Relaxed structures: ScMnF5

In ScMnF5, one Mn atom in 4 was replaced by In or Sb. All runs used one cell of 28 atoms, in which the atoms and the lattice relaxed.

ScMnF5 (C2/c), spin-polarized, relaxed in HSE06:
{"group": "C2/c", "cell": {"a": 8.883, "b": 6.506, "c": 7.787, "beta": 116.31}, "sites": [["F", "4e", 0, 0.1025, 0.25], ["F", "8f", 0.0208, 0.2999, 0.956], ["F", "8f", 0.2477, 0.0383, 0.6333], ["Mn", "4e", 0, 0.4767, 0.25], ["Sc", "4a", 0, 0, 0]]}

In substituting for Mn in ScMnF5 (C2/c), 1 in 4, spin-polarized, relaxed in HSE06:
28
Lattice="0 -6.6432 0 1.0173 3.3216 7.0289 -8.9799 0 0.0173" pbc="T T T"
Sc -4.405 -3.203 0.025
Sc -0.05 -0.124 0.037
F -0.342 -4.819 0.349
F -4.66 -1.219 0.366
F -2.646 -3.042 0.922
F -7.244 0.102 0.93
F -5.315 -3.959 1.714
Mn -0.799 -3.248 1.707
F -0.911 -0.637 1.813
Mn -5.427 0.073 1.82
F -7.962 -3.219 2.615
F -3.58 0.28 2.606
F -1.567 -4.541 3.162
F -5.884 -1.497 3.178
Sc -6.176 -3.446 3.49
Sc -1.822 0.118 3.502
F -6.387 1.158 3.65
F -2.028 -1.813 3.965
F -4.423 -3.574 4.419
F -0.022 0.184 4.366
F -7.094 -3.252 5.287
Mn -2.604 -3.347 5.278
In -7.094 -0.205 5.287
F -2.604 0.772 5.278
F -0.786 -3.574 6.138
F -5.187 0.184 6.19
F -3.181 -1.813 6.592
F -7.801 1.158 6.923

In substituting for Mn in ScMnF5 (C2/c), 1 in 4, spin-polarized, relaxed in PBEsol:
28
Lattice="0 -6.5718 0 1.0051 3.2859 6.984 -8.9264 0 0.0251" pbc="T T T"
Sc -4.362 -3.174 0.032
Sc -0.054 -0.126 0.036
F -0.343 -4.74 0.304
F -4.665 -1.211 0.403
F -2.605 -2.979 0.921
F -7.204 0.129 0.943
F -5.275 -3.932 1.712
Mn -0.779 -3.194 1.685
F -0.918 -0.646 1.798
Mn -5.413 0.092 1.825
F -7.915 -3.157 2.593
F -3.587 0.307 2.589
F -1.528 -4.497 3.107
F -5.849 -1.454 3.206
Sc -6.139 -3.412 3.475
Sc -1.83 0.111 3.478
F -6.382 1.144 3.629
F -2.068 -1.811 3.934
F -4.397 -3.554 4.416
F -0.048 0.135 4.358
Mn -2.594 -3.329 5.247
F -2.594 0.806 5.247
F -7.057 -3.149 5.26
In -7.057 -0.277 5.26
F -0.79 -3.554 6.079
F -5.139 0.135 6.137
F -3.12 -1.811 6.561
F -7.731 1.144 6.891

In substituting for Mn in ScMnF5 (C2/c), 1 in 4, spin-polarized, relaxed in r2SCAN:
28
Lattice="0 -6.5385 0 1.0241 3.2692 6.9802 -8.9545 0 0.0049" pbc="T T T"
Sc -4.41 -3.154 0.026
Sc -0.049 -0.117 0.048
F -4.616 -1.142 0.267
F -0.425 -4.748 0.462
F -7.21 0.132 0.899
F -2.694 -2.97 0.986
F -5.337 -4.004 1.67
Mn -5.367 0.159 1.727
Mn -0.837 -3.11 1.767
F -0.867 -0.735 1.824
F -3.51 0.299 2.508
F -7.948 -3.138 2.6
F -5.779 -1.478 3.031
F -1.588 -4.411 3.227
Sc -6.155 -3.386 3.446
Sc -1.794 0.115 3.468
F -6.357 1.106 3.621
F -1.995 -1.802 3.953
F 0.013 0.24 4.318
F -4.401 -3.542 4.357
Mn -2.59 -3.373 5.237
F -7.067 -3.24 5.239
In -7.067 -0.211 5.239
F -2.59 0.738 5.237
F -0.779 -3.542 6.117
F -5.193 0.24 6.156
F -3.184 -1.802 6.521
F -7.777 1.106 6.858

Sb substituting for Mn in ScMnF5 (C2/c), 1 in 4, spin-polarized, relaxed in HSE06:
28
Lattice="0 -6.7258 0 1.0031 3.3629 7.1106 -9.0197 0 0.0413" pbc="T T T"
Sc -4.367 -3.255 0.046
Sc -0.062 -0.102 0.026
F -8.977 -2.208 0.201
F -4.62 -1.246 0.296
F -0.331 -4.898 0.365
F -7.264 0.005 0.887
F -2.63 -3.114 0.966
F -5.31 -3.784 1.754
Mn -0.808 -3.421 1.792
F -0.953 -0.421 1.832
Mn -5.455 -0.058 1.794
F -3.634 0.249 2.62
F -8.019 -3.358 2.741
F -5.932 -1.535 3.221
F -1.644 -4.609 3.29
F -6.306 1.155 3.427
Sc -1.896 0.108 3.54
Sc -6.201 -3.465 3.56
F -2.076 -1.835 3.987
F -0.064 0.124 4.409
F -4.464 -3.645 4.526
Mn -2.63 -3.35 5.348
F -2.63 0.692 5.348
F -7.14 -3.299 5.369
Sb -7.14 0.183 5.369
F -0.797 -3.645 6.17
F -5.197 0.124 6.288
F -3.184 -1.835 6.71

Sb substituting for Mn in ScMnF5 (C2/c), 1 in 4, spin-polarized, relaxed in PBEsol:
28
Lattice="0 -6.631 0 0.9962 3.3155 7.069 -8.9591 0 0.0411" pbc="T T T"
Sc -0.064 -0.091 0.022
Sc -4.324 -3.224 0.053
F -8.892 -2.189 0.214
F -4.591 -1.217 0.284
F -0.363 -4.81 0.385
F -7.202 0.027 0.871
F -2.601 -3.037 0.987
F -5.272 -3.768 1.745
Mn -0.807 -3.341 1.811
F -0.949 -0.453 1.82
Mn -5.414 -0.025 1.755
F -3.621 0.278 2.578
F -7.978 -3.288 2.735
F -5.858 -1.495 3.18
F -1.63 -4.533 3.281
F -6.289 1.126 3.392
Sc -6.157 -3.407 3.544
Sc -1.898 0.091 3.512
F -2.103 -1.837 3.967
F -0.076 0.095 4.386
F -4.435 -3.623 4.518
Mn -2.612 -3.36 5.317
F -7.092 -3.185 5.338
Sb -7.092 0.191 5.338
F -2.612 0.706 5.317
F -0.79 -3.623 6.116
F -5.149 0.095 6.249
F -3.122 -1.837 6.667

Sb substituting for Mn in ScMnF5 (C2/c), 1 in 4, spin-polarized, relaxed in r2SCAN:
28
Lattice="0 -6.5422 0 1.0358 3.2711 7.0812 -8.9814 0 -0.0059" pbc="T T T"
Sc -4.362 -3.183 0.044
Sc -0.06 -0.068 0.045
F -8.91 -2.19 0.14
F -4.579 -1.16 0.17
F -0.48 -4.778 0.597
F -7.207 0.08 0.804
F -2.686 -2.967 1.045
Mn -5.355 0.152 1.617
F -5.325 -3.917 1.68
Mn -0.863 -3.12 1.919
F -0.893 -0.646 1.856
F -3.532 0.304 2.491
F -7.992 -3.191 2.726
F -5.738 -1.506 2.94
F -1.639 -4.431 3.366
F -6.29 1.081 3.39
Sc -6.158 -3.339 3.491
Sc -1.856 0.088 3.492
F -2.045 -1.848 3.952
F -0.032 0.14 4.359
F -4.437 -3.583 4.462
Mn -2.591 -3.405 5.309
F -7.082 -3.122 5.306
Sb -7.082 0.194 5.306
F -2.591 0.64 5.309
F -0.745 -3.583 6.156
F -5.151 0.14 6.258
F -3.137 -1.848 6.666
